Relaxed structures: InS

In InS, a fraction x of the In atoms was replaced by Al. Every composition used one cell of 8 atoms with 4 of these sites, and the atoms and the lattice relaxed.

InS (Pnnm), relaxed in PBEsol (VASP):
{"group": "Pnnm", "cell": {"a": 4.387, "b": 10.674, "c": 3.949}, "sites": [["In", "4g", 0.1203, 0.1201, 0], ["S", "4g", 0.0106, 0.6504, 0]]}

AlIn3S4 (Pm), relaxed in r2SCAN (VASP) (doubtful: it relaxed to a cell whose proportions differ from the given one's by over 8%):
{"group": "Pm", "cell": {"a": 4.881, "b": 3.855, "c": 10.359, "beta": 90.79}, "sites": [["Al", "1a", 0.8622, 0, 0.8707], ["In", "1a", 0.1014, 0, 0.1087], ["In", "1b", 0.3788, 0.5, 0.6219], ["In", "1b", 0.6217, 0.5, 0.3789], ["S", "1a", 0.0578, 0, 0.6723], ["S", "1a", 0.948, 0, 0.345], ["S", "1b", 0.4326, 0.5, 0.1547], ["S", "1b", 0.5975, 0.5, 0.8477]]}

AlS (Pnnm), relaxed in PBEsol (VASP):
{"group": "Pnnm", "cell": {"a": 5.38, "b": 9.328, "c": 3.599}, "sites": [["Al", "4g", 0.0911, 0.1288, 0], ["S", "4g", 0.1515, 0.6666, 0]]}
